Relaxed structures: Li2PdO2

Films of Li2PdO2 with (010) faces were cut to different thicknesses. Each has the bulk's composition, and bare surfaces. The in-plane lattice was held at the bulk's, and all atoms relaxed.

The (010) surface of Li2PdO2 (Immm), 3.8 Å film, relaxed in PBE:
10
Lattice="9.2654 0 0 0 3.0258 0 0 0 14.8981" pbc="T T F"
Li 2.087 1.513 6.519
Li 7.179 1.513 6.519
O 3.243 0 6.6
O 6.022 0 6.6
Pd 4.633 1.513 6.599
Pd 0 0 8.299
O 1.39 1.513 8.298
O 7.876 1.513 8.298
Li 2.546 0 8.379
Li 6.719 0 8.379

The (010) surface of Li2PdO2 (Immm), 5.7 Å film, relaxed in PBE:
15
Lattice="9.2654 0 0 0 3.0258 0 0 0 16.7961" pbc="T T F"
O 3.226 0 6.496
O 6.039 0 6.496
Pd 4.633 1.513 6.46
Li 2.081 1.513 6.584
Li 7.184 1.513 6.584
Pd 0 0 8.398
Li 2.931 0 8.398
Li 6.334 0 8.398
O 1.391 1.513 8.398
O 7.874 1.513 8.398
Li 2.081 1.513 10.212
Li 7.184 1.513 10.212
O 3.226 0 10.3
O 6.039 0 10.3
Pd 4.633 1.513 10.336

The (010) surface of Li2PdO2 (Immm), 7.6 Å film, relaxed in PBE:
20
Lattice="9.2654 0 0 0 3.0258 0 0 0 18.6942" pbc="T T F"
O 3.233 0 6.533
O 6.032 0 6.533
Pd 4.633 1.513 6.506
Li 2.093 1.513 6.564
Li 7.172 1.513 6.564
Pd 0 0 8.342
Li 2.853 0 8.427
Li 6.413 0 8.427
O 1.394 1.513 8.358
O 7.872 1.513 8.358
O 3.239 0 10.336
O 6.027 0 10.336
Li 1.78 1.513 10.267
Li 7.485 1.513 10.267
Pd 4.633 1.513 10.352
Li 2.539 0 12.13
Li 6.726 0 12.13
Pd 0 0 12.189
O 1.399 1.513 12.162
O 7.866 1.513 12.162
